BaSr4La (Amm2)

This crystal was derived from Ba5Ca (P-62m) by replacing 80% of the Ba by Sr in an ordered pattern, then replacing Ca by La.

How was it computed?
Structure relaxed by r2SCAN in our DFT code. Relaxed separately: the hybrid HSE06 (our DFT code), PBEsol (our DFT code) and the machine-learned potential PET-OMat-S.

Computing times, on virtual CPUs of a shared AMD EPYC server
Method | k-points | One run
r2SCAN (our DFT code) | 7×7×6 | 2.5 min on 1 CPU
r2SCAN (VASP) | 7×7×6 | not given
PBEsol (our DFT code) | 7×7×6 | 88 s on 1 CPU
r2SCAN+SOC (our DFT code) | 7×7×6 | 2.6 min on 2 CPUs
HSE06 (our DFT code) | 7×7×6 | 3.6 min on 8 CPUs
PET-OMat-S | n/a | under 1 s on 1 CPU
One run is the wall time to compute the 6-atom cell from scratch, at fixed geometry with those k-points, plus any analysis of its bands, orbitals and charges, which differs between methods.

HSE06 tends to make a metal's bands too wide and its moments too large, so a GGA is often nearer to measurement. The density of states is a broadened average over interpolated bands, and can be 20% or more from the value at the Fermi level itself.

Where are the atoms?
data_BaSr4La
_symmetry_space_group_name_H-M 'Amm2'
_symmetry_Int_Tables_number 38
_cell_length_a 6.914
_cell_length_b 12.554
_cell_length_c 7.388
_cell_angle_alpha 90
_cell_angle_beta 90
_cell_angle_gamma 90
loop_
_atom_site_label
_atom_site_fract_x
_atom_site_fract_y
_atom_site_fract_z
La1 0 0 0.0012
Sr1 0 0.3321 0.006
Ba1 0.5 0 0.3205
Sr2 0.5 0.3381 0.3331

What does the calculation predict?
Property | Method and value
Formation energy (eV/atom) | r2SCAN gives 0.113, HSE06 gives 0.111, PBEsol gives 0.109, PET-OMat-S gives 0.110
Volume per atom (Å³) | r2SCAN gives 53.44, HSE06 gives 54.13, PBEsol gives 48.48, PET-OMat-S gives 52.30
Bulk modulus (GPa) | PET-OMat-S gives 12
Density of states at E_F (states/eV per atom) | r2SCAN gives 1.57, HSE06 gives 1.21, PBEsol gives 1.54

It has no band gap in r2SCAN, and the states at the Fermi level are mainly La d and Sr d. It has none in HSE06 either.

What is known of its stability?
At 0 K, PET-OMat-S finds no imaginary vibration in a supercell of 48 atoms. In r2SCAN it is unstable against its elements.